Relaxed structures: SnGe4Si7

In SnGe4Si7, one Ge atom in 12 (site 3 of 4) was replaced by Al or In. All runs used one cell of 36 atoms, in which the atoms and the lattice relaxed.

SnGe4Si7 (Cm), relaxed in r2SCAN (VASP):
{"group": "Cm", "cell": {"a": 14.718, "b": 3.942, "c": 9.459, "beta": 105.98}, "sites": [["Ge", "2a", 0.1339, 0, 0.1999], ["Ge", "2a", 0.2413, 0.5, 0.9194], ["Ge", "2a", 0.2954, 0.5, 0.5398], ["Ge", "2a", 0.4666, 0, 0.8632], ["Si", "2a", 0.0406, 0.5, 0.1244], ["Si", "2a", 0.0772, 0, 0.5928], ["Si", "2a", 0.0909, 0.5, 0.7374], ["Si", "2a", 0.198, 0, 0.4664], ["Si", "2a", 0.2514, 0, 0.0678], ["Si", "2a", 0.3679, 0.5, 0.8007], ["Si", "2a", 0.4252, 0.5, 0.4299], ["Sn", "2a", 0.4116, 0, 0.2584]]}

SnGe4Si7 (Cm), relaxed in PBEsol (GPAW):
{"group": "Cm", "cell": {"a": 14.719, "b": 3.948, "c": 9.459, "beta": 105.93}, "sites": [["Ge", "2a", 0.1337, 0, 0.2002], ["Ge", "2a", 0.2414, 0.5, 0.92], ["Ge", "2a", 0.295, 0.5, 0.5397], ["Ge", "2a", 0.4666, 0, 0.8623], ["Si", "2a", 0.0403, 0.5, 0.1239], ["Si", "2a", 0.0772, 0, 0.5928], ["Si", "2a", 0.0911, 0.5, 0.7369], ["Si", "2a", 0.1977, 0, 0.4665], ["Si", "2a", 0.2518, 0, 0.0686], ["Si", "2a", 0.368, 0.5, 0.8007], ["Si", "2a", 0.4252, 0.5, 0.4297], ["Sn", "2a", 0.412, 0, 0.2588]]}

Al substituting for Ge (site 3 of 4) in SnGe4Si7 (Cm), 1 in 12, relaxed in r2SCAN (VASP):
36
Lattice="-7.3757 5.9065 -0.0041 7.3757 5.9065 0.0041 2.6046 0 -9.1163" pbc="T T T"
Si 6.104 3.924 -8.495
Si -1.245 5.907 -8.507
Si 6.104 7.889 -8.495
Si 2.868 1.97 -7.989
Si 2.885 5.907 -7.981
Si 2.868 9.843 -7.989
Ge 4.055 3.924 -7.268
Ge -3.321 5.907 -7.293
Ge 4.055 7.889 -7.268
Sn 0.605 1.977 -6.798
Sn 0.626 5.907 -6.772
Sn 0.605 9.836 -6.798
Si 0.384 3.925 -5.191
Si 7.77 5.907 -5.21
Si 0.384 7.888 -5.191
Si 4.311 3.947 -4.852
Si -3.058 5.907 -4.869
Si 4.311 7.866 -4.852
Ge -1.812 3.934 -4.186
Ge 5.591 5.907 -4.185
Ge -1.812 7.879 -4.186
Si 2.196 3.951 -3.716
Si -5.17 5.907 -3.721
Si 2.196 7.862 -3.716
Si 2.041 1.98 -2.396
Si 1.999 5.907 -2.401
Si 2.041 9.833 -2.396
Si -1.429 3.933 -1.803
Si 5.973 5.907 -1.808
Si -1.429 7.88 -1.803
Ge -0.113 1.964 -1.26
Ge -0.143 5.907 -1.251
Ge -0.113 9.849 -1.26
Ge -3.607 3.938 -0.722
Al 3.769 5.907 -0.74
Ge -3.607 7.875 -0.722

Al substituting for Ge (site 3 of 4) in SnGe4Si7 (Cm), 1 in 12, relaxed in PBEsol (GPAW):
36
Lattice="-7.3746 5.9115 -0.0083 7.3746 5.9115 0.0083 2.599 0 -9.1187" pbc="T T T"
Si 6.098 3.932 -8.494
Si -1.247 5.911 -8.505
Si 6.098 7.891 -8.494
Si 2.861 1.971 -7.992
Si 2.88 5.911 -7.983
Si 2.861 9.852 -7.992
Ge 4.047 3.926 -7.262
Ge -3.328 5.911 -7.292
Ge 4.047 7.897 -7.262
Sn 0.599 1.978 -6.804
Sn 0.624 5.911 -6.773
Sn 0.599 9.845 -6.804
Si 0.382 3.927 -5.199
Si 7.768 5.911 -5.215
Si 0.382 7.896 -5.199
Si -3.061 5.911 -4.87
Si 4.307 3.951 -4.848
Si 4.307 7.872 -4.848
Ge -1.816 3.937 -4.186
Ge 5.587 5.911 -4.181
Ge -1.816 7.886 -4.186
Si 2.194 3.955 -3.719
Si -5.172 5.911 -3.727
Si 2.194 7.868 -3.719
Si 2.044 1.982 -2.403
Si 1.999 5.911 -2.406
Si 2.044 9.841 -2.403
Si -1.428 3.934 -1.801
Si 5.971 5.911 -1.801
Si -1.428 7.889 -1.801
Ge -0.11 1.965 -1.264
Ge -0.143 5.911 -1.254
Ge -0.11 9.858 -1.264
Ge -3.608 3.94 -0.723
Al 3.765 5.911 -0.741
Ge -3.608 7.883 -0.723

In substituting for Ge (site 3 of 4) in SnGe4Si7 (Cm), 1 in 12, relaxed in r2SCAN (VASP):
36
Lattice="-7.3997 5.9273 -0.0026 7.3997 5.9273 0.0026 2.6149 0 -9.1409" pbc="T T T"
Si 6.113 3.86 -8.458
Si -1.245 5.927 -8.529
Si 6.113 7.994 -8.458
Si 2.873 1.97 -8.012
Si 2.897 5.927 -8.004
Si 2.873 9.884 -8.012
Ge 4.05 3.929 -7.274
Ge -3.329 5.927 -7.313
Ge 4.05 7.926 -7.274
Sn 0.616 1.991 -6.806
Sn 0.63 5.927 -6.788
Sn 0.616 9.863 -6.806
Si 0.386 3.94 -5.208
Si 7.805 5.927 -5.241
Si 0.386 7.915 -5.208
Si 4.324 3.961 -4.859
Si -3.067 5.927 -4.88
Si 4.324 7.893 -4.859
Ge -1.818 3.948 -4.199
Ge 5.62 5.927 -4.221
Ge -1.818 7.907 -4.199
Si 2.199 3.964 -3.733
Si -5.187 5.927 -3.729
Si 2.199 7.891 -3.733
Si 1.934 5.927 -2.459
Si 2.058 1.994 -2.406
Si 2.058 9.861 -2.406
Si 6.08 5.927 -1.863
Si -1.439 3.941 -1.809
Si -1.439 7.913 -1.809
Ge -0.094 1.984 -1.267
Ge -0.168 5.927 -1.254
Ge -0.094 9.871 -1.267
Ge -3.618 3.962 -0.725
In 3.798 5.927 -0.742
Ge -3.618 7.892 -0.725

In substituting for Ge (site 3 of 4) in SnGe4Si7 (Cm), 1 in 12, relaxed in PBEsol (GPAW):
36
Lattice="-7.3933 5.9338 -0.0039 7.3933 5.9338 0.0039 2.611 0 -9.1383" pbc="T T T"
Si 6.107 3.875 -8.46
Si -1.242 5.934 -8.52
Si 6.107 7.993 -8.46
Si 2.868 1.972 -8.01
Si 2.893 5.934 -8.001
Si 2.868 9.896 -8.01
Ge 4.041 3.934 -7.268
Ge -3.33 5.934 -7.306
Ge 4.041 7.934 -7.268
Sn 0.614 1.993 -6.805
Sn 0.632 5.934 -6.782
Sn 0.614 9.874 -6.805
Si 0.386 3.944 -5.212
Si 7.798 5.934 -5.247
Si 0.386 7.924 -5.212
Si 4.319 3.966 -4.853
Si -3.068 5.934 -4.876
Si 4.319 7.902 -4.853
Ge -1.82 3.953 -4.197
Ge 5.613 5.934 -4.219
Ge -1.82 7.915 -4.197
Si 2.198 3.968 -3.733
Si -5.186 5.934 -3.731
Si 2.198 7.9 -3.733
Si 1.938 5.934 -2.459
Si 2.059 1.995 -2.411
Si 2.059 9.873 -2.411
Si 6.069 5.934 -1.857
Si -1.437 3.944 -1.806
Si -1.437 7.924 -1.806
Ge -0.092 1.986 -1.27
Ge -0.167 5.934 -1.255
Ge -0.092 9.882 -1.27
Ge -3.616 3.967 -0.722
In 3.795 5.934 -0.743
Ge -3.616 7.901 -0.722
